Relaxed structures: NiH

The outermost plane of Ni on both faces of a (001) film of NiH was replaced by Li, V or Co. The film has 12 atoms in its cell. They relaxed, at the in-plane lattice that an earlier step gave it.

A (001) film of NiH, about 11 Å thick, relaxed in PBEsol (VASP):
12
Lattice="2.5952 0 0 0 2.5952 0 0 0 22.1755" pbc="T T F"
H 0 0 6.326
Ni 1.298 1.298 6.579
Ni 0 0 8.34
H 1.298 1.298 8.33
H 0 0 10.155
Ni 1.298 1.298 10.171
Ni 0 0 12.005
H 1.298 1.298 12.02
H 0 0 13.846
Ni 1.298 1.298 13.836
Ni 0 0 15.596
H 1.298 1.298 15.85

A (001) film of NiH, about 11 Å thick, with Li for the outermost Ni, relaxed in PBEsol (VASP):
12
Lattice="2.5952 0 0 0 2.5952 0 0 0 22.5261" pbc="T T F"
Li 1.298 1.298 6.657
H 0 0 6.822
Ni 0 0 8.493
H 1.298 1.298 8.588
H 0 0 10.329
Ni 1.298 1.298 10.351
Ni 0 0 12.175
H 1.298 1.298 12.197
H 0 0 13.938
Ni 1.298 1.298 14.033
H 1.298 1.298 15.704
Li 0 0 15.869

A (001) film of NiH, about 11 Å thick, with V for the outermost Ni, relaxed in PBEsol (VASP):
12
Lattice="2.5952 0 0 0 2.5952 0 0 0 22.5261" pbc="T T F"
H 0 0 5.856
V 1.298 1.298 6.598
Ni 0 0 8.44
H 1.298 1.298 8.561
H 0 0 10.314
Ni 1.298 1.298 10.356
Ni 0 0 12.17
H 1.298 1.298 12.212
H 0 0 13.965
Ni 1.298 1.298 14.086
V 0 0 15.928
H 1.298 1.298 16.67

A (001) film of NiH, about 11 Å thick, with Co for the outermost Ni, spin-polarized, relaxed in PBEsol (VASP):
12
Lattice="2.5952 0 0 0 2.5952 0 0 0 22.5261" pbc="T T F"
H 0 0 6.387
Co 1.298 1.298 6.754
Ni 0 0 8.487
H 1.298 1.298 8.519
H 0 0 10.349
Ni 1.298 1.298 10.341
Ni 0 0 12.185
H 1.298 1.298 12.177
H 0 0 14.007
Ni 1.298 1.298 14.04
Co 0 0 15.772
H 1.298 1.298 16.139
